Relaxed structures: CrFe2Al

In CrFe2Al, every Cr atom was replaced by V, Mn or Mo. Each began in the structure of CrFe2Al, and the atoms and the lattice relaxed within its symmetry.

MoFe2Al (Fm-3m), held on the lattice of CrFe2Al, spin-polarized, relaxed in PBEsol:
{"group": "Fm-3m", "cell": {"a": 5.596}, "sites": [["Al", "4a", 0, 0, 0], ["Fe", "8c", 0.25, 0.25, 0.25], ["Mo", "4b", 0, 0, 0.5]]}
